Relaxed structures: RbAg3Se2

In RbAg3Se2, a fraction x of the Ag atoms was replaced by Au. Every composition used one cell of 6 atoms with 3 of these sites, and the atoms and the lattice relaxed.

RbAg3Se2 (P-3m1), relaxed in HSE06 (our DFT code):
{"group": "P-3m1", "cell": {"a": 5.984, "c": 6.503}, "sites": [["Ag", "3f", 0, 0.5, 0.5], ["Rb", "1a", 0, 0, 0], ["Se", "2d", "1/3", "2/3", 0.221]]}

RbAg3Se2 (P-3m1), relaxed in PBEsol (our DFT code):
{"group": "P-3m1", "cell": {"a": 5.804, "c": 6.132}, "sites": [["Ag", "3f", 0, 0.5, 0.5], ["Rb", "1a", 0, 0, 0], ["Se", "2d", "1/3", "2/3", 0.2006]]}

RbAg3Se2 (P-3m1), relaxed in AM05 (VASP):
{"group": "P-3m1", "cell": {"a": 5.825, "c": 6.583}, "sites": [["Ag", "3f", 0, 0.5, 0.5], ["Rb", "1a", 0, 0, 0], ["Se", "2d", "1/3", "2/3", 0.2219]]}

RbAg3Se2 (P-3m1), relaxed in SG4 (VASP):
{"group": "P-3m1", "cell": {"a": 5.836, "c": 6.172}, "sites": [["Ag", "3f", 0, 0.5, 0.5], ["Rb", "1a", 0, 0, 0], ["Se", "2d", "1/3", "2/3", 0.2039]]}

RbAg3Se2 (P-3m1), relaxed in vdW-DF (SIESTA) (doubtful: it relaxed to a cell whose proportions differ from the given one's by over 8%):
{"group": "P-3m1", "cell": {"a": 6.117, "c": 5.873}, "sites": [["Ag", "3f", 0, 0.5, 0.5], ["Rb", "1a", 0, 0, 0], ["Se", "2d", "1/3", "2/3", 0.1765]]}

RbAg2AuSe2 (C2/m), relaxed in PBEsol (our DFT code):
{"group": "C2/m", "cell": {"a": 10.211, "b": 5.787, "c": 5.935, "beta": 91.49}, "sites": [["Ag", "4f", 0.25, 0.25, 0.5], ["Au", "2d", 0, 0.5, 0.5], ["Rb", "2a", 0, 0, 0], ["Se", "4i", 0.1651, 0.5, 0.8066]]}

RbAg2AuSe2 (C2/m), relaxed in r2SCAN (our DFT code):
{"group": "C2/m", "cell": {"a": 10.341, "b": 5.828, "c": 6.117, "beta": 91.76}, "sites": [["Ag", "4f", 0.25, 0.25, 0.5], ["Au", "2d", 0, 0.5, 0.5], ["Rb", "2a", 0, 0, 0], ["Se", "4i", 0.164, 0.5, 0.7996]]}

RbAg2AuSe2 (C2/m), relaxed in AM05 (VASP):
{"group": "C2/m", "cell": {"a": 10.204, "b": 5.808, "c": 6.426, "beta": 91.19}, "sites": [["Ag", "4f", 0.25, 0.25, 0.5], ["Au", "2d", 0, 0.5, 0.5], ["Rb", "2a", 0, 0, 0], ["Se", "4i", 0.1641, 0.5, 0.7828]]}

RbAg2AuSe2 (C2/m), relaxed in SG4 (VASP):
{"group": "C2/m", "cell": {"a": 10.253, "b": 5.819, "c": 5.952, "beta": 91.43}, "sites": [["Ag", "4f", 0.25, 0.25, 0.5], ["Au", "2d", 0, 0.5, 0.5], ["Rb", "2a", 0, 0, 0], ["Se", "4i", 0.1649, 0.5, 0.8045]]}

RbAg2AuSe2 (C2/m), relaxed in vdW-DF (SIESTA) (doubtful: it relaxed to a cell whose proportions differ from the given one's by over 8%):
{"group": "C2/m", "cell": {"a": 10.746, "b": 6.035, "c": 5.819, "beta": 91.53}, "sites": [["Ag", "4f", 0.25, 0.25, 0.5], ["Au", "2d", 0, 0.5, 0.5], ["Rb", "2a", 0, 0, 0], ["Se", "4i", 0.1647, 0.5, 0.8255]]}

RbAgAu2Se2 (C2/m), relaxed in HSE06 (our DFT code):
{"group": "C2/m", "cell": {"a": 10.153, "b": 6.449, "c": 5.974, "beta": 93.6}, "sites": [["Ag", "2d", 0, 0.5, 0.5], ["Au", "4f", 0.25, 0.25, 0.5], ["Rb", "2a", 0, 0, 0], ["Se", "4i", 0.1739, 0.5, 0.2122]]}

RbAgAu2Se2 (C2/m), relaxed in PBEsol (our DFT code):
{"group": "C2/m", "cell": {"a": 9.976, "b": 6.107, "c": 5.635, "beta": 92.9}, "sites": [["Ag", "2d", 0, 0.5, 0.5], ["Au", "4f", 0.25, 0.25, 0.5], ["Rb", "2a", 0, 0, 0], ["Se", "4i", 0.1696, 0.5, 0.1843]]}

RbAgAu2Se2 (C2/m), relaxed in SG4 (VASP):
{"group": "C2/m", "cell": {"a": 10.032, "b": 6.122, "c": 5.635, "beta": 92.79}, "sites": [["Ag", "2d", 0, 0.5, 0.5], ["Au", "4f", 0.25, 0.25, 0.5], ["Rb", "2a", 0, 0, 0], ["Se", "4i", 0.1697, 0.5, 0.1855]]}

RbAgAu2Se2 (C2/m), relaxed in vdW-DF (SIESTA) (doubtful: it relaxed to a cell whose proportions differ from the given one's by over 8%):
{"group": "C2/m", "cell": {"a": 10.355, "b": 6.422, "c": 5.614, "beta": 93.05}, "sites": [["Ag", "2d", 0, 0.5, 0.5], ["Au", "4f", 0.25, 0.25, 0.5], ["Rb", "2a", 0, 0, 0], ["Se", "4i", 0.1712, 0.5, 0.1695]]}

RbAu3Se2 (P-3m1), relaxed in HSE06 (our DFT code) (doubtful: two programs disagree under PBEsol):
{"group": "P-3m1", "cell": {"a": 6.253, "c": 5.674}, "sites": [["Au", "3f", 0, 0.5, 0.5], ["Rb", "1a", 0, 0, 0], ["Se", "2d", "1/3", "2/3", 0.2074]]}

RbAu3Se2 (P-3m1), relaxed in AM05 (VASP):
{"group": "P-3m1", "cell": {"a": 6.032, "c": 5.791}, "sites": [["Au", "3f", 0, 0.5, 0.5], ["Rb", "1a", 0, 0, 0], ["Se", "2d", "1/3", "2/3", 0.2021]]}

RbAu3Se2 (P-3m1), relaxed in SG4 (VASP):
{"group": "P-3m1", "cell": {"a": 6.027, "c": 5.37}, "sites": [["Au", "3f", 0, 0.5, 0.5], ["Rb", "1a", 0, 0, 0], ["Se", "2d", "1/3", "2/3", 0.1772]]}

RbAu3Se2 (P-3m1), relaxed in vdW-DF (SIESTA):
{"group": "P-3m1", "cell": {"a": 6.247, "c": 5.449}, "sites": [["Au", "3f", 0, 0.5, 0.5], ["Rb", "1a", 0, 0, 0], ["Se", "2d", "1/3", "2/3", 0.1653]]}
